Relaxed structures: BiSbS3

In BiSbS3, every Bi atom was replaced by As or In. Each began in the structure of BiSbS3, and the atoms and the lattice relaxed within its symmetry.

BiSbS3 (Pmn21), relaxed in r2SCAN+rVV10:
{"group": "Pmn2_1", "cell": {"a": 3.914, "b": 11.476, "c": 11.109}, "sites": [["Bi", "2a", 0, 0.7327, 0.168], ["Bi", "2a", 0, 0.908, 0.532], ["S", "2a", 0, 0.0354, 0.1975], ["S", "2a", 0, 0.2008, 0.8766], ["S", "2a", 0, 0.3733, 0.556], ["S", "2a", 0, 0.5459, 0.315], ["S", "2a", 0, 0.7039, 0.6312], ["S", "2a", 0, 0.8741, 0.9386], ["Sb", "2a", 0, 0.2219, 0.3199], ["Sb", "2a", 0, 0.3997, 0.9654]]}

SbAsS3 (Pmn21), unstable to distortion according to a learned potential, relaxed in r2SCAN+D3(BJ):
{"group": "Pmn2_1", "cell": {"a": 3.684, "b": 11.348, "c": 11.208}, "sites": [["As", "2a", 0, 0.7053, 0.1852], ["As", "2a", 0, 0.8758, 0.5387], ["S", "2a", 0, 0.0558, 0.1751], ["S", "2a", 0, 0.2047, 0.8773], ["S", "2a", 0, 0.3649, 0.5687], ["S", "2a", 0, 0.5388, 0.2986], ["S", "2a", 0, 0.6935, 0.6193], ["S", "2a", 0, 0.8894, 0.9395], ["Sb", "2a", 0, 0.2139, 0.3344], ["Sb", "2a", 0, 0.4022, 0.9631]]}

SbAsS3 (Pmn21), unstable to distortion according to a learned potential, relaxed in rVV10:
{"group": "Pmn2_1", "cell": {"a": 3.778, "b": 11.466, "c": 11.193}, "sites": [["As", "2a", 0, 0.7066, 0.1826], ["As", "2a", 0, 0.8806, 0.5415], ["S", "2a", 0, 0.0504, 0.1779], ["S", "2a", 0, 0.2029, 0.8704], ["S", "2a", 0, 0.3683, 0.5647], ["S", "2a", 0, 0.5363, 0.2976], ["S", "2a", 0, 0.696, 0.6226], ["S", "2a", 0, 0.8862, 0.9444], ["Sb", "2a", 0, 0.2174, 0.3366], ["Sb", "2a", 0, 0.4011, 0.9617]]}

InSbS3 (Pmn21), relaxed in rVV10:
{"group": "Pmn2_1", "cell": {"a": 3.861, "b": 10.842, "c": 12.129}, "sites": [["In", "2a", 0, 0.0739, 0.936], ["In", "2a", 0, 0.2615, 0.3574], ["S", "2a", 0, 0.0349, 0.3215], ["S", "2a", 0, 0.1533, 0.6111], ["S", "2a", 0, 0.2968, 0.868], ["S", "2a", 0, 0.3984, 0.1853], ["S", "2a", 0, 0.6249, 0.9492], ["S", "2a", 0, 0.8658, 0.5808], ["Sb", "2a", 0, 0.6417, 0.5294], ["Sb", "2a", 0, 0.7029, 0.1613]]}

InSbS3 (Pmn21), relaxed in r2SCAN+rVV10:
{"group": "Pmn2_1", "cell": {"a": 3.779, "b": 10.799, "c": 12.031}, "sites": [["In", "2a", 0, 0.0771, 0.9397], ["In", "2a", 0, 0.2562, 0.3505], ["S", "2a", 0, 0.0308, 0.3273], ["S", "2a", 0, 0.1491, 0.615], ["S", "2a", 0, 0.2963, 0.8709], ["S", "2a", 0, 0.394, 0.1844], ["S", "2a", 0, 0.635, 0.9472], ["S", "2a", 0, 0.8612, 0.5818], ["Sb", "2a", 0, 0.6408, 0.5277], ["Sb", "2a", 0, 0.7061, 0.1555]]}

InSbS3 (Pmn21), held on the lattice of BiSbS3, relaxed in r2SCAN+D3(BJ) (doubtful: a control may not isolate what it is meant to, or may not be quite as described):
{"group": "Pmn2_1", "cell": {"a": 3.91, "b": 11.468, "c": 11.102}, "sites": [["In", "2a", 0, 0.6915, 0.099], ["In", "2a", 0, 0.9022, 0.5669], ["S", "2a", 0, 0.0282, 0.2076], ["S", "2a", 0, 0.1457, 0.9141], ["S", "2a", 0, 0.4088, 0.5149], ["S", "2a", 0, 0.6132, 0.3061], ["S", "2a", 0, 0.6949, 0.652], ["S", "2a", 0, 0.8641, 0.9611], ["Sb", "2a", 0, 0.2238, 0.3179], ["Sb", "2a", 0, 0.3556, 0.9606]]}

InSbS3 (Pmn21), held on the lattice of BiSbS3, relaxed in rVV10 (doubtful: a control may not isolate what it is meant to, or may not be quite as described):
{"group": "Pmn2_1", "cell": {"a": 3.991, "b": 11.524, "c": 11.218}, "sites": [["In", "2a", 0, 0.6947, 0.1033], ["In", "2a", 0, 0.9018, 0.5661], ["S", "2a", 0, 0.0252, 0.2061], ["S", "2a", 0, 0.1481, 0.9104], ["S", "2a", 0, 0.4059, 0.5151], ["S", "2a", 0, 0.6027, 0.3056], ["S", "2a", 0, 0.6916, 0.6529], ["S", "2a", 0, 0.8662, 0.9609], ["Sb", "2a", 0, 0.2248, 0.319], ["Sb", "2a", 0, 0.3601, 0.9608]]}
